Relaxed structures: Ru2Co3Ni

One point defect at a time was put into Ru2Co3Ni: Ru vacancy (site 2 of 4); B interstitial. The perfect cell has 36 atoms. Its lattice was held, and the atoms relaxed.

A neutral Ru vacancy (site 2 of 4) in Ru2Co3Ni (Pm), 36-atom cell, spin-polarized, relaxed in r2SCAN:
35
Lattice="6.051 0 0.0257 0 7.7972 0 -2.4183 0 8.9921" pbc="T T T"
Co 1.728 0 0.246
Co 1.691 2.567 0.27
Co 1.691 5.23 0.27
Co -0.18 3.899 1.125
Co -0.205 1.256 1.177
Co -0.205 6.541 1.177
Ni 3.364 1.272 1.678
Ni 3.356 3.899 1.66
Ni 3.364 6.526 1.678
Ru 1.379 0 2.733
Ru 1.436 2.591 2.782
Ru 1.436 5.207 2.782
Ru 5.008 2.581 3.203
Ru 5.008 5.216 3.203
Ru 3.134 1.255 4.263
Ru 3.071 3.899 4.26
Ru 3.134 6.542 4.263
Co 0.531 1.279 4.799
Co 0.543 3.899 4.832
Co 0.531 6.518 4.799
Co -1.328 0 5.801
Co -1.357 2.589 5.815
Co -1.357 5.208 5.815
Ni 2.212 0 6.293
Ni 2.214 2.574 6.264
Ni 2.214 5.223 6.264
Ru 0.282 1.304 7.319
Ru 0.287 3.899 7.347
Ru 0.282 6.493 7.319
Co 3.782 1.293 7.749
Co 3.781 3.899 7.711
Co 3.782 6.504 7.749
Co 1.897 0 8.806
Co 1.933 2.585 8.811
Co 1.933 5.212 8.811

A neutral Ru vacancy (site 2 of 4) in Ru2Co3Ni (Pm), 36-atom cell, spin-polarized, relaxed in PBEsol:
35
Lattice="6.0139 0 0.0362 0 7.7204 0 -2.3872 0 8.8447" pbc="T T T"
Co 1.712 0 0.257
Co 1.718 2.569 0.253
Co 1.718 5.152 0.253
Co -0.185 3.86 1.138
Co -0.194 1.256 1.159
Co -0.194 6.464 1.159
Ni 3.366 1.248 1.687
Ni 3.372 3.86 1.661
Ni 3.366 6.473 1.687
Ru 1.323 0 2.716
Ru 1.431 2.567 2.717
Ru 1.431 5.154 2.717
Ru 4.994 2.541 3.198
Ru 4.994 5.179 3.198
Ru 3.096 1.233 4.211
Ru 3.05 3.86 4.218
Ru 3.096 6.488 4.211
Co 0.559 1.285 4.718
Co 0.551 3.86 4.706
Co 0.559 6.435 4.718
Co -1.327 0 5.658
Co -1.328 2.564 5.685
Co -1.328 5.157 5.685
Ni 2.216 0 6.215
Ni 2.213 2.554 6.191
Ni 2.213 5.166 6.191
Ru 0.266 1.286 7.191
Ru 0.264 3.86 7.189
Ru 0.266 6.434 7.191
Co 3.778 3.86 7.633
Co 3.788 1.287 7.652
Co 3.788 6.433 7.652
Co 1.906 0 8.65
Co 1.906 2.563 8.644
Co 1.906 5.157 8.644

A neutral B interstitial in Ru2Co3Ni (Pm), 36-atom cell, spin-polarized, relaxed in r2SCAN:
37
Lattice="6.051 0 0.0257 0 7.7972 0 -2.4183 0 8.9921" pbc="T T T"
Co 1.706 2.483 0.17
Co 1.706 5.364 0.17
Co 1.73 0.025 0.258
Co -0.208 1.31 1.144
Co -0.273 3.923 1.081
Co -0.208 6.537 1.144
B 1.626 3.923 1.385
Ni 3.374 1.307 1.683
Ni 3.48 3.923 1.692
Ni 3.374 6.54 1.683
Ru 1.45 0.025 2.759
Ru 1.402 2.577 2.851
Ru 1.402 5.27 2.851
Ru 5.012 0.025 3.219
Ru 4.979 2.618 3.24
Ru 4.979 5.229 3.24
Ru 3.077 1.315 4.284
Ru 3.074 3.923 4.319
Ru 3.077 6.532 4.284
Co 0.521 1.28 4.84
Co 0.521 6.567 4.84
Co 0.53 3.923 4.852
Co -1.37 0.025 5.815
Co -1.361 2.616 5.821
Co -1.361 5.23 5.821
Ni 2.212 0.025 6.302
Ni 2.199 2.619 6.302
Ni 2.199 5.228 6.302
Ru 0.269 1.306 7.284
Ru 0.269 3.923 7.324
Ru 0.269 6.54 7.284
Co 3.77 1.306 7.726
Co 3.779 3.923 7.712
Co 3.77 6.541 7.726
Co 1.881 0.025 8.809
Co 1.896 2.587 8.783
Co 1.896 5.26 8.783

A neutral B interstitial in Ru2Co3Ni (Pm), 36-atom cell, spin-polarized, relaxed in PBEsol:
37
Lattice="6.0139 0 0.0362 0 7.7204 0 -2.3872 0 8.8447" pbc="T T T"
Co 1.701 0.024 0.236
Co 1.668 2.363 0.16
Co 1.668 5.406 0.16
Co -0.223 3.885 1.145
Co -0.224 1.288 1.159
B 1.706 3.885 1.18
Co -0.224 6.481 1.159
Ni 3.374 1.295 1.675
Ni 3.499 3.885 1.725
Ni 3.374 6.475 1.675
Ru 1.432 0.024 2.703
Ru 1.422 2.572 2.764
Ru 1.422 5.197 2.764
Ru 4.984 0.024 3.215
Ru 4.984 2.589 3.243
Ru 4.984 5.18 3.243
Ru 3.043 1.306 4.245
Ru 3.043 6.464 4.245
Ru 3.051 3.885 4.272
Co 0.53 1.292 4.726
Co 0.53 6.477 4.726
Co 0.538 3.885 4.754
Co -1.343 0.024 5.697
Co -1.343 2.594 5.717
Co -1.343 5.175 5.717
Ni 2.197 0.024 6.205
Ni 2.188 2.602 6.227
Ni 2.188 5.168 6.227
Ru 0.27 1.296 7.151
Ru 0.244 3.885 7.236
Ru 0.27 6.473 7.151
Co 3.74 1.28 7.621
Co 3.758 3.885 7.644
Co 3.74 6.49 7.621
Co 1.883 0.024 8.637
Co 1.904 2.591 8.636
Co 1.904 5.178 8.636
